Crystal record: WInO4 (C2/m)

WInO4 was built from WAlO4 (C2/m) by replacing Al by In.

How was it computed?
We optimised the atoms and lattice with plane-wave HSE06 in our DFT code, keeping the symmetry. We then ran LDA (GPAW) on the result. For comparison we relaxed it with r2SCAN (our DFT code) and PBEsol (our DFT code).

Computing times, on virtual CPUs of a shared AMD EPYC server
Method | k-points | One run
HSE06 (our DFT code) | 3×3×4 | 60 s on 1 CPU
PBEsol (our DFT code) | 6×6×7 | 48 s on 1 CPU
r2SCAN (our DFT code) | 6×6×7 | 90 s on 1 CPU
LDA (GPAW) | 6×6×7 | not given
One run is the wall time to compute the 12-atom cell from scratch, at fixed geometry with those k-points, plus any analysis of its bands, orbitals and charges, which differs between methods. Semilocal runs correct the energies, forces and stresses of HSE06 (our DFT code) for a coarse k-mesh, and a single run's time leaves them out.

Spin-orbit coupling is left out of the properties listed below, though the crystal holds W. The HSE06 k-mesh is coarse, which can put its gap about 0.05 eV off.

Where are the atoms?
data_WInO4
_symmetry_space_group_name_H-M 'C2/m'
_symmetry_Int_Tables_number 12
_cell_length_a 9.703
_cell_length_b 6.047
_cell_length_c 4.858
_cell_angle_alpha 90
_cell_angle_beta 92.39
_cell_angle_gamma 90
loop_
_atom_site_label
_atom_site_fract_x
_atom_site_fract_y
_atom_site_fract_z
O1 0.1057 0 0.7956
O2 0.4162 0 0.1773
O3 0.1403 0.2394 0.2797
In1 0.2701 0 0.4859
W1 0 0.2239 0

What does the calculation predict?
Property | Method and value
Band gap (eV) | HSE06 gives 1.84, r2SCAN gives 1.02, PBEsol gives 0.72, LDA gives 0.68
Formation energy (eV/atom) | HSE06 gives −1.846, r2SCAN gives −2.054, PBEsol gives −1.902
Volume per atom (Å³) | HSE06 gives 11.87, r2SCAN gives 11.94, PBEsol gives 11.93
Bulk modulus (GPa) | PBEsol gives 207
Shear modulus (GPa) | PBEsol gives 85
Debye temperature from elasticity (K) | PBEsol gives 463

In HSE06 the gap is indirect.

What is known of its stability?
At 0 K, HSE06 finds no imaginary vibration at the zone centre. The machine-learned potential PET-OMat-S relaxes the crystal into a higher symmetry, or very nearly so.